Relaxed structures: BeZn3O4

In BeZn3O4, every Zn atom was replaced by Mg, Co, Cd or Hg. Each began in the structure of BeZn3O4, and the atoms and the lattice relaxed within its symmetry.

BeCd3O4 (I-42m), held on the lattice of BeZn3O4, relaxed in PBEsol (VASP):
{"group": "I-42m", "cell": {"a": 4.378, "c": 8.636}, "sites": [["Be", "2a", 0, 0, 0], ["Cd", "2b", 0, 0, 0.5], ["Cd", "4d", 0, 0.5, 0.25], ["O", "8i", 0.1999, 0.1999, 0.8988]]}
